Crystal record: Ni6Co5Pt (Pm)

This crystal was derived from NiPt (P2/m) by replacing 83.3% of the Pt by Co in an ordered pattern.

r2SCAN: meta-GGA DFT (our DFT code), gave the structure
HSE06: hybrid DFT (our DFT code), at the r2SCAN geometry
PBEsol: plane-wave DFT (our DFT code), relaxed for itself

Computing times, on virtual CPUs of a shared AMD EPYC server
Method | k-points | One run
r2SCAN (our DFT code) | 5×12×4 | 3.7 min on 2 CPUs
r2SCAN (VASP) | 5×12×4 | not given
PBEsol (our DFT code) | 5×12×4 | 2.4 min on 2 CPUs
HSE06 (our DFT code) | 5×11×4 | 4.2 min on 16 CPUs
One run is the wall time to compute the 12-atom cell from scratch, at fixed geometry with those k-points, plus any analysis of its bands, orbitals and charges, which differs between methods.

r2SCAN tends to overstate a metal's moments. HSE06 tends to make a metal's bands too wide and its moments too large, so a GGA is often nearer to measurement. The density of states is a broadened average over interpolated bands, and can be 20% or more from the value at the Fermi level itself. The spins were started parallel, and another order may lie lower. A review of the runs doubts the formation energy from HSE06 (our DFT code), as the run may have ended in a false, metastable or unconverged electronic or spin state.

The crystal is monoclinic, Pm (No. 6), with a = 6.109 Å, b = 2.512 Å, c = 8.677 Å, β = 90.2°. Its sites are Ni 1a (0.996, 0, 0.999), 1a (0.012, 0, 0.505), 1a (0.322, 0, 0.330), 1a (0.672, 0, 0.675), 1b (0.329, 1/2, 0.080), 1b (0.665, 1/2, 0.916); Co 1a (0.334, 0, 0.834), 1a (0.662, 0, 0.156), 1b (0.004, 1/2, 0.243), 1b (0.008, 1/2, 0.754), 1b (0.329, 1/2, 0.592); Pt 1b (0.667, 1/2, 0.416).

Property | Method and value
Formation energy (eV/atom) | r2SCAN gives −0.007, PBEsol gives 0.004
Spin moment per atom (μB) | r2SCAN gives 1.17, HSE06 gives 1.29, PBEsol gives 1.04
Volume per atom (Å³) | r2SCAN gives 11.10, PBEsol gives 10.88
Density of states within 0.4 eV of E_F (states/eV per atom) | r2SCAN gives 0.99, HSE06 gives 0.30, PBEsol gives 1.18

It has no band gap in r2SCAN, and the states at the Fermi level are mainly Ni d and Co d. It has none in HSE06 either.

At 0 K, the machine-learned potential PET-OMat-S finds no imaginary vibration in a supercell of 48 atoms. Its r2SCAN energy of mixing from NiPt and NiCo in the P2/m structure is +17 meV/atom.